Relaxed structures: Hf2Zr6ON

A uniaxial stress strained Hf2Zr6ON along [110]. Positive strain is tensile. The atoms and the rest of the lattice relaxed, so that the only stress is the imposed one.

Hf2Zr6ON (Fm-3m), -1% uniaxial strain along [110], relaxed in r2SCAN (VASP):
{"group": "Immm", "cell": {"a": 6.359, "b": 6.429, "c": 9.122}, "sites": [["Hf", "4i", 0, 0, 0.25], ["N", "2b", 0, 0.5, 0.5], ["O", "2d", 0, 0.5, 0], ["Zr", "4j", 0, 0.5, 0.2515], ["Zr", "8n", 0.2486, 0.2515, 0.5]]}

Hf2Zr6ON (Fm-3m), -1% uniaxial strain along [110], relaxed in PBEsol (Quantum ESPRESSO):
{"group": "Immm", "cell": {"a": 6.29, "b": 6.362, "c": 9.021}, "sites": [["Hf", "4i", 0, 0, 0.25], ["N", "2b", 0, 0.5, 0.5], ["O", "2d", 0, 0.5, 0], ["Zr", "4j", 0, 0.5, 0.2515], ["Zr", "8n", 0.2486, 0.2514, 0.5]]}

Hf2Zr6ON (Fm-3m), -0.5% uniaxial strain along [110], relaxed in r2SCAN (VASP):
{"group": "Immm", "cell": {"a": 6.391, "b": 6.426, "c": 9.103}, "sites": [["Hf", "4i", 0, 0, 0.25], ["N", "2b", 0, 0.5, 0.5], ["O", "2d", 0, 0.5, 0], ["Zr", "4j", 0, 0.5, 0.2515], ["Zr", "8n", 0.2485, 0.2515, 0.5]]}

Hf2Zr6ON (Fm-3m), -0.5% uniaxial strain along [110], relaxed in PBEsol (Quantum ESPRESSO):
{"group": "Immm", "cell": {"a": 6.321, "b": 6.358, "c": 9.003}, "sites": [["Hf", "4i", 0, 0, 0.25], ["N", "2b", 0, 0.5, 0.5], ["O", "2d", 0, 0.5, 0], ["Zr", "4j", 0, 0.5, 0.2515], ["Zr", "8n", 0.2486, 0.2514, 0.5]]}

Hf2Zr6ON (Fm-3m), +0.5% uniaxial strain along [110], relaxed in r2SCAN (VASP):
{"group": "Immm", "cell": {"a": 6.42, "b": 6.455, "c": 9.064}, "sites": [["Hf", "4i", 0, 0, 0.25], ["N", "2b", 0, 0.5, 0.5], ["O", "2d", 0, 0.5, 0], ["Zr", "4j", 0, 0.5, 0.2515], ["Zr", "8n", 0.2485, 0.2515, 0.5]]}

Hf2Zr6ON (Fm-3m), +0.5% uniaxial strain along [110], relaxed in PBEsol (Quantum ESPRESSO):
{"group": "Immm", "cell": {"a": 6.349, "b": 6.385, "c": 8.967}, "sites": [["Hf", "4i", 0, 0, 0.25], ["N", "2b", 0, 0.5, 0.5], ["O", "2d", 0, 0.5, 0], ["Zr", "4j", 0, 0.5, 0.2515], ["Zr", "8n", 0.2485, 0.2515, 0.5]]}

Hf2Zr6ON (Fm-3m), +1% uniaxial strain along [110], relaxed in r2SCAN (VASP):
{"group": "Immm", "cell": {"a": 6.417, "b": 6.487, "c": 9.045}, "sites": [["Hf", "4i", 0, 0, 0.25], ["N", "2b", 0, 0.5, 0.5], ["O", "2d", 0, 0.5, 0], ["Zr", "4j", 0, 0.5, 0.2515], ["Zr", "8n", 0.2485, 0.2515, 0.5]]}

Hf2Zr6ON (Fm-3m), +1% uniaxial strain along [110], relaxed in PBEsol (Quantum ESPRESSO):
{"group": "Immm", "cell": {"a": 6.345, "b": 6.417, "c": 8.949}, "sites": [["Hf", "4i", 0, 0, 0.25], ["N", "2b", 0, 0.5, 0.5], ["O", "2d", 0, 0.5, 0], ["Zr", "4j", 0, 0.5, 0.2514], ["Zr", "8n", 0.2485, 0.2515, 0.5]]}

Hf2Zr6ON (Fm-3m), +1% uniaxial strain along [110], other dimensions held, relaxed in r2SCAN (VASP):
{"group": "Immm", "cell": {"a": 6.423, "b": 6.487, "c": 9.084}, "sites": [["Hf", "4i", 0, 0, 0.25], ["N", "2b", 0, 0.5, 0.5], ["O", "2d", 0, 0.5, 0], ["Zr", "4j", 0, 0.5, 0.2515], ["Zr", "8n", 0.2484, 0.2516, 0.5]]}

Hf2Zr6ON (Fm-3m), +1% uniaxial strain along [110], other dimensions held, relaxed in PBEsol (Quantum ESPRESSO):
{"group": "Immm", "cell": {"a": 6.353, "b": 6.417, "c": 8.985}, "sites": [["Hf", "4i", 0, 0, 0.25], ["N", "2b", 0, 0.5, 0.5], ["O", "2d", 0, 0.5, 0], ["Zr", "4j", 0, 0.5, 0.2515], ["Zr", "8n", 0.2485, 0.2516, 0.5]]}
